Crystal record: V7Li (I4/mmm)

V7Li was derived from V7Pd (I4/mmm) by replacing Pd by Li.

Method
r2SCAN: meta-GGA DFT (VASP), gave the structure
PBEsol: plane-wave DFT (VASP), relaxed for itself
PET-OMAD-S: machine-learned potential, relaxed for itself

Computing times, on virtual CPUs of a shared AMD EPYC server
Method | k-points | One run
r2SCAN (VASP) | 10×10×10 | 3.7 min on 12 CPUs
PBEsol (VASP) | 10×10×10 | 2.1 min on 4 CPUs
PET-OMAD-S | n/a | under 1 s on 1 CPU
One run is the wall time to compute the 8-atom cell from scratch, at fixed geometry with those k-points, plus any analysis of its bands, orbitals and charges, which differs between methods.

The density of states is a broadened average over interpolated bands, and can be 20% or more from the value at the Fermi level itself.

Structure
The crystal is tetragonal, I4/mmm (No. 139), with a = 4.219 Å, c = 11.940 Å. Its sites are V 2a (0, 0, 0), 4e (0, 0, 0.2424), 8g (0, 1/2, 0.1276); Li 2b (0, 0, 1/2).

Stability
At 0 K, PET-OMAD-S finds almost no stiffness against one strain. In r2SCAN it is unstable against its elements.

Properties
Formation energy (eV/atom): r2SCAN gives 0.217, PBEsol gives 0.209, PET-OMAD-S gives 0.204
Volume per atom (Å³): r2SCAN gives 13.28, PBEsol gives 12.93, PET-OMAD-S gives 12.84
Density of states at E_F (states/eV per atom): r2SCAN gives 1.34, PBEsol gives 1.41

It has no band gap in r2SCAN, and the states at the Fermi level are mainly V d.